Relaxed structures: Hf2Zr2Se3S5

In a sheet of Hf2Zr2Se3S5, a fraction x of the S atoms was replaced by Te. Every composition used one cell of 12 atoms with 5 of these sites, and the atoms and the in-plane lattice relaxed.

A sheet of Hf2Zr2TeSe3S4, relaxed in PBE (VASP):
12
Lattice="6.4933 3.7442 0 -6.4918 3.7415 0 0 0 16.3158" pbc="T T F"
Se -1.066 5.593 6.52
S -1.063 1.896 6.727
S -4.33 3.738 6.728
S 2.13 3.745 6.708
Hf -0.012 0.015 8.112
Zr 3.238 1.9 8.094
Hf 0.043 3.725 8.101
Zr 3.245 5.594 8.083
S 4.364 3.733 9.504
Se 1.062 1.863 9.726
Se 1.058 5.625 9.712
Te -2.169 3.745 10.028

A sheet of Hf2Zr2Te3Se3S2, relaxed in PBE (VASP):
12
Lattice="6.6267 3.7784 0 -6.6438 3.8082 0 0 0 16.4311" pbc="T T F"
Te -4.462 3.836 6.351
Te 2.194 3.819 6.382
Se -1.094 5.715 6.69
S -1.097 1.872 6.902
Hf 6.597 3.791 8.243
Zr -3.267 1.894 8.274
Hf -0.067 3.8 8.254
Zr -3.339 5.606 8.283
S -2.193 3.811 9.625
Se 1.116 1.912 9.798
Se 1.084 5.673 9.781
Te 4.427 3.792 10.155

A sheet of Hf2Zr2Te4Se3S, relaxed in PBE (VASP):
12
Lattice="6.6852 3.836 0 -6.6852 3.836 0 0 0 16.4888" pbc="T T F"
Te -4.481 3.837 6.364
Te 2.204 3.835 6.364
Se -1.099 5.754 6.725
S -1.094 1.918 6.932
Hf -0.013 0.021 8.241
Zr -3.328 1.918 8.219
Hf -0.013 3.815 8.241
Zr -3.338 5.754 8.241
Se 1.12 1.918 9.777
Se 1.119 5.754 9.756
Te -2.224 3.84 10.114
Te 4.461 3.832 10.114

A sheet of Hf2Zr2Te5Se3, relaxed in PBE (VASP):
12
Lattice="6.7484 3.8835 0 -6.7484 3.8835 0 0 0 16.5464" pbc="T T F"
Te -1.123 1.942 6.493
Te -4.506 3.885 6.462
Te 2.243 3.881 6.462
Se -1.124 5.825 6.806
Hf 0.016 3.906 8.32
Zr -3.365 5.825 8.307
Zr 3.337 5.825 8.336
Hf 0.016 7.744 8.32
Se 1.096 1.942 9.793
Se 1.11 5.825 9.828
Te -2.224 3.877 10.155
Te 4.525 3.89 10.155
